LiV3Zn2O8 (C2/m)

The starting structure is Materials Project mp-1280709.

VASP relaxed the atoms and the lattice in PBE+U, with PBE PAW potentials (Li_sv, O, V_pv, Zn), a 520 eV cutoff, Gaussian smearing of 0.05 eV, U = 3.25 eV on V d and 5×5×5 k-points along the computed cell's own vectors. r2SCAN was run once at that geometry, with no U, from the same starting spins. The spins are collinear and spin–orbit coupling is left out, so no moment has an orbital part. An atom's moment is the part within a sphere round it, so the atoms' moments needn't add up to the cell's. In a test, such moments on V to Ni lay typically 0.2 to 0.4 μB from measured ordered moments. In a test, a search of spin orders like the one below ended with antiparallel spins for three in four known antiferromagnets, and with parallel ones for seven in eight ferromagnets.

Computing times, on virtual CPUs of a shared server
Method | k-points | Work | Runs | Total CPU time
PBE+U (VASP) | 5×5×5 | 1 cell of 14 atoms, relaxed | 5 | 94 min
r2SCAN (VASP) | 5×5×5 | 1 cell of 14 atoms, fixed geometry | 1 | 29 min
A total includes any relaxation, mostly from another method's geometry, and further runs for band edges, spin states, other properties or references, whose cells and meshes can differ.

The PBE+U formation energy is against the pure elements, each relaxed by the same method but with no U on V. It includes the fitted corrections of Wang et al. (2021) that the Materials Project uses: −0.687 eV for each O and −1.700 eV for each V. In a test on known compounds, such values lay typically 0.05 eV per atom from measured enthalpies, and over 0.18 in one case of ten. It doesn't show whether the crystal is stable against other compounds.

Net spin moment of the 14-atom cell: PBE+U gives 4.00 μB, r2SCAN gives 4.00 μB
Formation energy: PBE+U gives −2.321 eV/atom
Volume: PBE+U gives 10.76 Å³ per atom

In PBE+U the state given has parallel spins, and a gap at the computed k-points. Its spins started with sizes of 3 μB on V. The crystal was first relaxed from a start with parallel spins, and two other patterns of signs were then tried at that geometry. The first state is the one given. The nearest other had antiparallel spins that don't cancel, with a net moment of 2.00 μB for this cell, and lay 3 meV per atom of V above it. So small a difference leaves the true order open. The relaxation kept the symmetry of the atoms and their starting spins. Any distortions of under 0.02 Å were then averaged out.

The crystal is monoclinic, C2/m (No. 12), with a = 10.263 Å, b = 6.031 Å, c = 5.964 Å, β = 125.3°. These and the sites are of the conventional cell, and the computed one has 14 atoms.

Element | Site | Position | Spin moment in PBE+U (μB) | Spin moment in r2SCAN (μB)
Li | 2d | 0, 1/2, 1/2 | 0.00 | 0.00
O | 4i | 0.2496, 0, 0.7270 | 0.00 | 0.02
O | 8j | 0.0224, 0.2655, 0.2618 | −0.04 | −0.04
O | 4i | 0.2506, 0, 0.2838 | −0.01 | 0.00
V | 2b | 0, 1/2, 0 | 1.84 | 1.66
V | 4f | 1/4, 1/4, 1/2 | 1.05 | 1.10
Zn | 4i | 0.1187, 0, 0.8788 | 0.01 | 0.02